Crystal record: InGaSe2 (C2/c)

InGaSe2 was derived from InGaS2 (C2/c) by replacing S by Se.

Method
Our DFT code relaxed the cell in PBEsol, with our DFT code's soft PAW datasets, plane waves to 420 eV, Gaussian smearing of 0.1 eV. That geometry also served for MN15-L (VASP). A copy was also relaxed with the machine-learned potential MACE-MPA-0 and r2SCAN (VASP).

Computing times, on virtual CPUs of a shared AMD EPYC server
Method | k-points | One run
PBEsol (our DFT code) | 7×7×8 | 2.4 min on 1 CPU
MN15-L (VASP) | 7×7×8 | not given
r2SCAN (VASP) | 7×7×8 | not given
MACE-MPA-0 | n/a | under 1 s on 1 CPU
One run is the wall time to compute the 8-atom cell from scratch, at fixed geometry with those k-points, plus any analysis of its bands, orbitals and charges, which differs between methods.

MN15-L is a nonseparable meta-GGA of the Minnesota family, fitted mostly to molecules. MN15-L typically makes a semiconductor's gap 0.5 eV too narrow.

Structure
data_InGaSe2
_symmetry_space_group_name_H-M 'C2/c'
_symmetry_Int_Tables_number 15
_cell_length_a 10.103
_cell_length_b 7.932
_cell_length_c 6.271
_cell_angle_alpha 90
_cell_angle_beta 128.35
_cell_angle_gamma 90
loop_
_atom_site_label
_atom_site_fract_x
_atom_site_fract_y
_atom_site_fract_z
Se1 0.3336 0.1662 0.3313
Ga1 0 0.4974 0.25
In1 0 0.0177 0.75

Ga has 4 Se at 2.43 to 2.44 Å.

Properties
Property | Method and value
Band gap (eV) | PBEsol gives 0.00, MN15-L gives 0.16, r2SCAN gives 0.55
Formation energy (eV/atom) | PBEsol gives −0.469, MACE-MPA-0 gives −0.519, r2SCAN gives −0.595
Volume per atom (Å³) | PBEsol gives 24.63, MACE-MPA-0 gives 28.29, r2SCAN gives 27.19
Bulk modulus (GPa) | PBEsol gives 21, MACE-MPA-0 gives 17
Harmonic-mean electron mass (m_e) | r2SCAN gives 0.364
Harmonic-mean hole mass (m_e) | r2SCAN gives 0.44
Shear modulus (GPa) | PBEsol gives 14, MACE-MPA-0 gives 10

It has no band gap in PBEsol.

Experiment
A sample of this composition has been made, with a cell that fits I4/mcm (quoted by Mobarak et al., 1997).

Stability
At 0 K, PBEsol finds it unstable, with imaginary vibration at the zone centre (down to 35i cm⁻¹). Local-orbital LDA in the program SIESTA relaxes the crystal into a higher symmetry, or very nearly so.